Relaxed structures: Hf3ZrS3Se5

In Hf3ZrS3Se5, one Se atom in 10 (site 1 of 5) was replaced by Cl, Br or I. All runs used one cell of 24 atoms, in which the atoms and the lattice relaxed.

Hf3ZrS3Se5 (P1), relaxed in rev-vdW-DF2 (VASP):
24
Lattice="-1.5846 3.704 6.2141 1.5851 3.7043 -6.2141 -10.9221 -1.8527 -6.0802" pbc="T T T"
Se -8.854 1.851 -7.746
Hf -4.357 3.704 -7.719
Se -3.059 1.852 -6.28
Hf 1.572 3.704 -6.198
S -6.236 3.704 -5.998
Se -9.627 -0.001 -4.67
Se -9.627 3.703 -4.67
Hf -5.165 1.852 -4.616
Hf -5.164 5.556 -4.616
S -0.328 3.704 -4.521
Se -3.856 0 -3.187
Se -3.856 3.704 -3.187
Zr 0.761 1.852 -3.129
S -7.026 1.852 -2.881
S -7.026 5.556 -2.881
Se -10.439 1.851 -1.532
Hf -5.942 3.704 -1.505
Se -1.301 1.852 -1.419
Se -1.301 5.556 -1.419
Se -4.643 1.852 -0.066
Hf -0.013 3.704 0.016
S -7.821 3.704 0.216
S -1.913 3.704 1.693
Zr -0.824 1.852 3.086

Cl substituting for Se (site 1 of 5) in Hf3ZrS3Se5 (P1), 1 in 10, spin-polarized, relaxed in rev-vdW-DF2 (VASP):
24
Lattice="-1.5766 3.681 6.1729 1.5762 3.6814 -6.1732 -10.9594 -1.8398 -6.0644" pbc="T T T"
Se -8.871 1.851 -7.7
Hf -4.378 3.681 -7.678
Se -3.071 1.839 -6.242
S -6.265 3.681 -5.971
Cl -9.738 0.002 -4.693
Se -9.629 3.683 -4.664
Hf -5.181 1.84 -4.596
Hf -5.178 5.521 -4.596
S -0.33 3.701 -4.503
Se -3.86 0.001 -3.169
Se -3.862 3.679 -3.169
Zr 0.748 5.523 -3.065
S -7.057 1.839 -2.878
S -7.055 5.521 -2.878
Se -10.447 1.835 -1.527
Hf -5.954 3.68 -1.505
Se -1.301 1.841 -1.389
Se -1.343 5.523 -1.422
Se -4.647 1.84 -0.07
Hf -0.025 3.727 -0.016
Hf -0.024 7.319 -0.016
S -7.846 3.68 0.201
S -1.906 3.663 1.67
Zr -0.803 5.523 3.058

Br substituting for Se (site 1 of 5) in Hf3ZrS3Se5 (P1), 1 in 10, spin-polarized, relaxed in rev-vdW-DF2 (VASP):
24
Lattice="-1.5821 3.6891 6.1848 1.5818 3.6892 -6.1849 -10.9993 -1.8441 -6.0765" pbc="T T T"
Se -8.931 1.856 -7.721
Hf -4.389 3.689 -7.692
Se -3.084 1.845 -6.254
S -6.278 3.689 -5.983
Br -9.63 0.002 -4.654
Se -9.691 3.691 -4.679
Hf -5.194 1.845 -4.606
Hf -5.191 5.532 -4.606
S -0.338 3.708 -4.515
Se -3.88 0.001 -3.177
Se -3.878 3.686 -3.177
Zr 0.722 5.535 -3.069
S -7.067 1.846 -2.881
S -7.065 5.53 -2.88
Se -10.513 1.837 -1.536
Hf -5.964 3.688 -1.507
Se -1.311 1.845 -1.392
Se -1.372 5.535 -1.431
Se -4.665 1.843 -0.07
Hf -0.049 3.745 -0.026
Hf -0.048 7.325 -0.026
S -7.858 3.688 0.199
S -1.921 3.671 1.67
Zr -0.82 5.535 3.062

I substituting for Se (site 1 of 5) in Hf3ZrS3Se5 (P1), 1 in 10, spin-polarized, relaxed in rev-vdW-DF2 (VASP):
24
Lattice="-1.5895 3.701 6.2025 1.5892 3.7001 -6.202 -11.1328 -1.8501 -6.1146" pbc="T T T"
Se -9.11 1.862 -7.777
Hf -4.423 3.701 -7.715
Se -3.122 1.853 -6.274
S -6.319 3.701 -6.004
Se -9.872 3.701 -4.726
I -9.601 0 -4.637
Hf -5.233 1.853 -4.624
Hf -5.228 5.548 -4.623
S -0.37 3.716 -4.536
Se -3.927 0.003 -3.193
Se -3.918 3.697 -3.194
Zr 0.73 1.85 -3.141
Zr 0.668 5.551 -3.085
S -7.101 1.858 -2.887
S -7.097 5.543 -2.887
Se -10.699 1.839 -1.575
Hf -5.996 3.7 -1.512
Se -1.344 1.85 -1.405
Se -1.429 5.552 -1.447
Se -4.709 1.847 -0.074
Hf -0.101 3.764 -0.044
Hf -0.1 7.338 -0.044
S -7.894 3.7 0.192
S -1.96 3.686 1.666
